Relaxed structures: MnFe2Si3

In MnFe2Si3, every Mn atom was replaced by Ti, Cr or Re. Each began in the structure of MnFe2Si3, and the atoms and the lattice relaxed within its symmetry.

MnFe2Si3 (Cmmm), spin-polarized, relaxed in PBEsol (VASP):
{"group": "Cmmm", "cell": {"a": 4.787, "b": 8.394, "c": 3.849}, "sites": [["Fe", "4e", 0.25, 0.25, 0], ["Mn", "2a", 0, 0, 0], ["Si", "2b", 0, 0.5, 0], ["Si", "4j", 0, 0.1663, 0.5]]}

MnFe2Si3 (Cmmm), spin-polarized, relaxed in LDA (our DFT code):
{"group": "Cmmm", "cell": {"a": 4.753, "b": 8.33, "c": 3.799}, "sites": [["Fe", "4e", 0.25, 0.25, 0], ["Mn", "2a", 0, 0, 0], ["Si", "2b", 0, 0.5, 0], ["Si", "4j", 0, 0.1665, 0.5]]}

MnFe2Si3 (Cmmm), spin-polarized, relaxed in MS-B86bl (VASP):
{"group": "Cmmm", "cell": {"a": 4.797, "b": 8.413, "c": 3.916}, "sites": [["Fe", "4e", 0.25, 0.25, 0], ["Mn", "2a", 0, 0, 0], ["Si", "2b", 0, 0.5, 0], ["Si", "4j", 0, 0.1653, 0.5]]}

TiFe2Si3 (Cmmm), relaxed in LDA (our DFT code):
{"group": "Cmmm", "cell": {"a": 5.176, "b": 8.107, "c": 3.829}, "sites": [["Fe", "4e", 0.25, 0.25, 0], ["Si", "2b", 0, 0.5, 0], ["Si", "4j", 0, 0.2068, 0.5], ["Ti", "2a", 0, 0, 0]]}

TiFe2Si3 (Cmmm), relaxed in MS-B86bl (VASP):
{"group": "Cmmm", "cell": {"a": 5.235, "b": 8.254, "c": 3.871}, "sites": [["Fe", "4e", 0.25, 0.25, 0], ["Si", "2b", 0, 0.5, 0], ["Si", "4j", 0, 0.2077, 0.5], ["Ti", "2a", 0, 0, 0]]}

TiFe2Si3 (Cmmm), relaxed in r2SCAN (our DFT code):
{"group": "Cmmm", "cell": {"a": 5.231, "b": 8.224, "c": 3.865}, "sites": [["Fe", "4e", 0.25, 0.25, 0], ["Si", "2b", 0, 0.5, 0], ["Si", "4j", 0, 0.2083, 0.5], ["Ti", "2a", 0, 0, 0]]}

CrFe2Si3 (Cmmm), spin-polarized, relaxed in LDA (our DFT code) (doubtful):
{"group": "Cmmm", "cell": {"a": 4.967, "b": 7.977, "c": 3.8}, "sites": [["Cr", "2a", 0, 0, 0], ["Fe", "4e", 0.25, 0.25, 0], ["Si", "2b", 0, 0.5, 0], ["Si", "4j", 0, 0.1801, 0.5]]}

CrFe2Si3 (Cmmm), spin-polarized, relaxed in MS-B86bl (VASP):
{"group": "Cmmm", "cell": {"a": 4.82, "b": 8.661, "c": 3.917}, "sites": [["Cr", "2a", 0, 0, 0], ["Fe", "4e", 0.25, 0.25, 0], ["Si", "2b", 0, 0.5, 0], ["Si", "4j", 0, 0.1694, 0.5]]}

CrFe2Si3 (Cmmm), spin-polarized, relaxed in r2SCAN (our DFT code):
{"group": "Cmmm", "cell": {"a": 4.807, "b": 8.673, "c": 3.921}, "sites": [["Cr", "2a", 0, 0, 0], ["Fe", "4e", 0.25, 0.25, 0], ["Si", "2b", 0, 0.5, 0], ["Si", "4j", 0, 0.1691, 0.5]]}

ReFe2Si3 (Cmmm), spin-polarized, relaxed in LDA (our DFT code):
{"group": "Cmmm", "cell": {"a": 4.841, "b": 8.89, "c": 3.81}, "sites": [["Fe", "4e", 0.25, 0.25, 0], ["Re", "2a", 0, 0, 0], ["Si", "2b", 0, 0.5, 0], ["Si", "4j", 0, 0.1789, 0.5]]}

ReFe2Si3 (Cmmm), spin-polarized, relaxed in MS-B86bl (VASP) (doubtful):
{"group": "Cmmm", "cell": {"a": 4.853, "b": 8.991, "c": 3.958}, "sites": [["Fe", "4e", 0.25, 0.25, 0], ["Re", "2a", 0, 0, 0], ["Si", "2b", 0, 0.5, 0], ["Si", "4j", 0, 0.1718, 0.5]]}

ReFe2Si3 (Cmmm), spin-polarized, relaxed in r2SCAN (our DFT code) (doubtful):
{"group": "Cmmm", "cell": {"a": 4.846, "b": 9.025, "c": 3.968}, "sites": [["Fe", "4e", 0.25, 0.25, 0], ["Re", "2a", 0, 0, 0], ["Si", "2b", 0, 0.5, 0], ["Si", "4j", 0, 0.1708, 0.5]]}

ReFe2Si3 (Cmmm), held on the lattice of MnFe2Si3, spin-polarized, relaxed in PBEsol (VASP):
{"group": "Cmmm", "cell": {"a": 4.787, "b": 8.393, "c": 3.849}, "sites": [["Fe", "4e", 0.25, 0.25, 0], ["Re", "2a", 0, 0, 0], ["Si", "2b", 0, 0.5, 0], ["Si", "4j", 0, 0.1831, 0.5]]}

ReFe2Si3 (Cmmm), held on the lattice of MnFe2Si3, spin-polarized, relaxed in LDA (our DFT code) (doubtful):
{"group": "Cmmm", "cell": {"a": 4.754, "b": 8.33, "c": 3.799}, "sites": [["Fe", "4e", 0.25, 0.25, 0], ["Re", "2a", 0, 0, 0], ["Si", "2b", 0, 0.5, 0], ["Si", "4j", 0, 0.1879, 0.5]]}

ReFe2Si3 (Cmmm), held on the lattice of MnFe2Si3, spin-polarized, relaxed in MS-B86bl (VASP) (doubtful):
{"group": "Cmmm", "cell": {"a": 4.798, "b": 8.412, "c": 3.916}, "sites": [["Fe", "4e", 0.25, 0.25, 0], ["Re", "2a", 0, 0, 0], ["Si", "2b", 0, 0.5, 0], ["Si", "4j", 0, 0.1778, 0.5]]}

ReFe2Si3 (Cmmm), held on the lattice of MnFe2Si3, spin-polarized, relaxed in r2SCAN (our DFT code) (doubtful):
{"group": "Cmmm", "cell": {"a": 4.793, "b": 8.415, "c": 3.939}, "sites": [["Fe", "4e", 0.25, 0.25, 0], ["Re", "2a", 0, 0, 0], ["Si", "2b", 0, 0.5, 0], ["Si", "4j", 0, 0.1754, 0.5]]}
